Relaxed structures: TlGaBi2

A uniaxial stress strained TlGaBi2 along [100]. Positive strain is tensile. The atoms and the rest of the lattice relaxed, so that the only stress is the imposed one.

TlGaBi2 (P4/mmm), relaxed in PBEsol (VASP):
{"group": "P4/mmm", "cell": {"a": 4.714, "c": 5.0}, "sites": [["Bi", "2e", 0, 0.5, 0.5], ["Ga", "1a", 0, 0, 0], ["Tl", "1c", 0.5, 0.5, 0]]}

TlGaBi2 (P4/mmm), -1.6% uniaxial strain along [100], relaxed in PBEsol (VASP):
{"group": "Pmmm", "cell": {"a": 4.639, "b": 4.807, "c": 4.984}, "sites": [["Bi", "1d", 0.5, 0, 0.5], ["Bi", "1g", 0, 0.5, 0.5], ["Ga", "1a", 0, 0, 0], ["Tl", "1f", 0.5, 0.5, 0]]}

TlGaBi2 (P4/mmm), -0.8% uniaxial strain along [100], relaxed in PBEsol (VASP):
{"group": "Pmmm", "cell": {"a": 4.676, "b": 4.775, "c": 4.978}, "sites": [["Bi", "1d", 0.5, 0, 0.5], ["Bi", "1g", 0, 0.5, 0.5], ["Ga", "1a", 0, 0, 0], ["Tl", "1f", 0.5, 0.5, 0]]}

TlGaBi2 (P4/mmm), +0.8% uniaxial strain along [100], relaxed in PBEsol (VASP):
{"group": "Pmmm", "cell": {"a": 4.671, "b": 4.752, "c": 4.999}, "sites": [["Bi", "1d", 0.5, 0, 0.5], ["Bi", "1g", 0, 0.5, 0.5], ["Ga", "1a", 0, 0, 0], ["Tl", "1f", 0.5, 0.5, 0]]}

TlGaBi2 (P4/mmm), +1.6% uniaxial strain along [100], relaxed in PBEsol (VASP):
{"group": "Pmmm", "cell": {"a": 4.636, "b": 4.79, "c": 4.995}, "sites": [["Bi", "1d", 0.5, 0, 0.5], ["Bi", "1g", 0, 0.5, 0.5], ["Ga", "1a", 0, 0, 0], ["Tl", "1f", 0.5, 0.5, 0]]}

TlGaBi2 (P4/mmm), +1.6% uniaxial strain along [100], other dimensions held, relaxed in PBEsol (VASP):
{"group": "Pmmm", "cell": {"a": 4.714, "b": 4.79, "c": 5.0}, "sites": [["Bi", "1d", 0.5, 0, 0.5], ["Bi", "1g", 0, 0.5, 0.5], ["Ga", "1a", 0, 0, 0], ["Tl", "1f", 0.5, 0.5, 0]]}
